Relaxed structures: LaFe2Si

Films of LaFe2Si with (11-20) faces were cut to different thicknesses. Each has the bulk's composition, and bare surfaces. Indices refer to the conventional cell of the ordered crystal (R3m). The in-plane lattice was held at the bulk's, and all atoms relaxed.

The (11-20) surface of LaFe2Si (R3m), 3.9 Å film, spin-polarized, relaxed in PBEsol:
8
Lattice="5.7095 0 0 -2.6778 6.2206 0 0 0 14.9551" pbc="T T F"
Si 1.658 1.981 6.328
Fe 0.022 6.084 6.569
La -1.236 3.18 6.707
Fe 1.511 4.344 6.672
La 0.103 0.069 8.248
Fe 2.85 1.233 8.283
Fe 1.361 2.973 8.386
Si 0.319 5.092 8.627

The (11-20) surface of LaFe2Si (R3m), 5.9 Å film, spin-polarized, relaxed in PBEsol:
12
Lattice="5.7095 0 0 -2.6778 6.2206 0 0 0 16.9101" pbc="T T F"
Si 1.585 1.912 6.483
La -1.286 3.135 6.495
Fe 1.488 4.313 6.508
Fe 2.907 0.002 6.582
Fe 2.895 1.245 8.455
Fe 1.586 3.183 8.455
Si 0.089 4.957 8.455
La 2.971 6.215 8.455
Fe 2.907 0.002 10.328
Si 1.585 1.912 10.427
La -1.286 3.135 10.416
Fe 1.488 4.313 10.402

The (11-20) surface of LaFe2Si (R3m), 7.8 Å film, spin-polarized, relaxed in PBEsol:
16
Lattice="5.7095 0 0 -2.6778 6.2206 0 0 0 18.8652" pbc="T T F"
Si 1.59 1.945 6.438
La -1.264 3.141 6.535
Fe 1.481 4.322 6.543
Fe 0.147 6.18 6.606
La 5.687 0.003 8.353
Fe 2.857 1.223 8.431
Fe 1.652 3.181 8.46
Si 0.146 4.962 8.523
Si 1.485 1.851 10.342
Fe 2.991 0.071 10.405
Fe 1.518 4.333 10.434
La 4.348 3.113 10.512
La 0.075 0.031 12.33
Fe 2.82 1.212 12.322
Fe 1.486 3.07 12.259
Si 0.251 5.055 12.427
